Relaxed structures: AuO2

The outermost plane of Au on both faces of a (001) film of AuO2 was replaced by Cu, Ag or Sb. The film has 9 atoms in its cell. They relaxed, at the in-plane lattice that an earlier step gave it.

A (001) film of AuO2, about 7 Å thick, relaxed in PBEsol (Quantum ESPRESSO):
9
Lattice="4.1568 0 0 0 4.1568 0 0 0 18.4613" pbc="T T F"
O 2.078 0 6.367
Au 2.078 2.078 6.767
O 0 2.078 7.194
O 2.078 2.078 8.901
Au 0 2.078 9.231
O 0 0 9.561
O 0 2.078 11.268
Au 0 0 11.695
O 2.078 0 12.095

A (001) film of AuO2, about 7 Å thick, relaxed in revPBE (SIESTA):
9
Lattice="4.1568 0 0 0 4.1568 0 0 0 18.4613" pbc="T T F"
O 2.078 0 6.119
Au 2.078 2.078 6.596
O 0 2.078 7.113
O 2.078 2.078 8.852
Au 0 2.078 9.231
O 0 0 9.609
O 0 2.078 11.348
Au 0 0 11.866
O 2.078 0 12.342

A (001) film of AuO2, about 7 Å thick, with Cu for the outermost Au, relaxed in PBEsol (Quantum ESPRESSO):
9
Lattice="4.1568 0 0 0 4.1568 0 0 0 18.7178" pbc="T T F"
O 2.078 0 6.892
Cu 2.078 2.078 7.141
O 0 2.078 7.365
O 2.078 2.078 9.025
Au 0 2.078 9.359
O 0 0 9.692
O 0 2.078 11.353
Cu 0 0 11.577
O 2.078 0 11.826

A (001) film of AuO2, about 7 Å thick, with Cu for the outermost Au, relaxed in revPBE (SIESTA):
9
Lattice="4.1568 0 0 0 4.1568 0 0 0 18.7178" pbc="T T F"
O 2.078 0 6.635
Cu 2.078 2.078 6.98
O 0 2.078 7.299
O 2.078 2.078 8.944
Au 0 2.078 9.359
O 0 0 9.774
O 0 2.078 11.419
Cu 0 0 11.737
O 2.078 0 12.083

A (001) film of AuO2, about 7 Å thick, with Ag for the outermost Au, relaxed in PBEsol (Quantum ESPRESSO):
9
Lattice="4.1568 0 0 0 4.1568 0 0 0 18.7178" pbc="T T F"
O 2.078 0 6.532
Ag 2.078 2.078 6.902
O 0 2.078 7.349
O 2.078 2.078 9.036
Au 0 2.078 9.359
O 0 0 9.682
O 0 2.078 11.369
Ag 0 0 11.816
O 2.078 0 12.186

A (001) film of AuO2, about 7 Å thick, with Ag for the outermost Au, relaxed in revPBE (SIESTA):
9
Lattice="4.1568 0 0 0 4.1568 0 0 0 18.7178" pbc="T T F"
O 2.078 0 6.235
Ag 2.078 2.078 6.701
O 0 2.078 7.287
O 2.078 2.078 8.973
Au 0 2.078 9.359
O 0 0 9.745
O 0 2.078 11.431
Ag 0 0 12.017
O 2.078 0 12.483

A (001) film of AuO2, about 7 Å thick, with Sb for the outermost Au, relaxed in PBEsol (Quantum ESPRESSO):
9
Lattice="4.1568 0 0 0 4.1568 0 0 0 18.7178" pbc="T T F"
O 2.078 0 6.479
Sb 2.078 2.078 6.911
O 0 2.078 7.362
O 2.078 2.078 8.95
Au 0 2.078 9.359
O 0 0 9.767
O 0 2.078 11.356
Sb 0 0 11.807
O 2.078 0 12.238

A (001) film of AuO2, about 7 Å thick, with Sb for the outermost Au, relaxed in revPBE (SIESTA):
9
Lattice="4.1568 0 0 0 4.1568 0 0 0 18.7178" pbc="T T F"
O 2.078 0 6.175
Sb 2.078 2.078 6.752
O 0 2.078 7.305
O 2.078 2.078 8.862
Au 0 2.078 9.359
O 0 0 9.856
O 0 2.078 11.413
Sb 0 0 11.966
O 2.078 0 12.543
